Ta2TiVO8 (Cm)

This crystal was built from Nb2TiVO8 (Cm; itself made from VO2 by substitution) by replacing Nb by Ta.

We optimised the atoms and lattice with plane-wave LDA, keeping the symmetry. We then ran r2SCAN on the result. For comparison we relaxed it with the machine-learned potential SevenNet-l3i5.

Computing times, on virtual CPUs of a shared Intel Xeon (Granite Rapids) server
Method | k-points | One run
LDA | 8×8×5 | 1.7 min on 8 CPUs
r2SCAN | 8×8×5 | 4.2 min on 12 CPUs
HSE06 | 5×5×3 | 2.6 min on 16 CPUs
SevenNet-l3i5 | n/a | under 1 s on 1 CPU
One run is the wall time to compute the 12-atom cell from scratch, at fixed geometry with those k-points, plus any analysis of its bands, orbitals and charges, which differs between methods.

The density of states is a broadened average over interpolated bands, and can be 20% or more from the value at the Fermi level itself. Bulk Ta2TiVO8 was computed with parallel spins. At its relaxed geometry under LDA, the lower of two antiparallel starts ends within 15 meV per magnetic atom, so the true order is left open.

The crystal is monoclinic (Cm). Its primitive cell in extended XYZ format, in Å:
12
Lattice="-1.8197 -1.9365 -5.8632 -1.8197 1.9365 -5.8632 6.5177 0 0.0093" pbc="T T T"
O -2.297 0 -7.557
O 5.146 0 -4.21
O 1.513 0 -8.934
O 1.399 0 -2.804
O 0.336 0 -6.546
O 2.539 0 -5.146
O -1.194 0 -10.196
O 3.999 0 -1.503
Ti 2.537 0 -7.07
V -0.617 0 -8.226
Ta 3.456 0 -3.405
Ta 0.454 0 -4.706

Formation energy (eV/atom): LDA gives −3.015
Spin moment per atom (μB): LDA gives 0.20, r2SCAN gives 0.22
Volume per atom (Å³): LDA gives 12.33, SevenNet-l3i5 gives 13.48
Bulk modulus (GPa): SevenNet-l3i5 gives 154
Density of states within 0.4 eV of E_F (states/eV per atom): LDA gives 0.38, r2SCAN gives 0.26

It has no band gap in LDA, and the states at the Fermi level are mainly V d and Ta d.

At 0 K, SevenNet-l3i5 finds no imaginary vibration at the zone centre.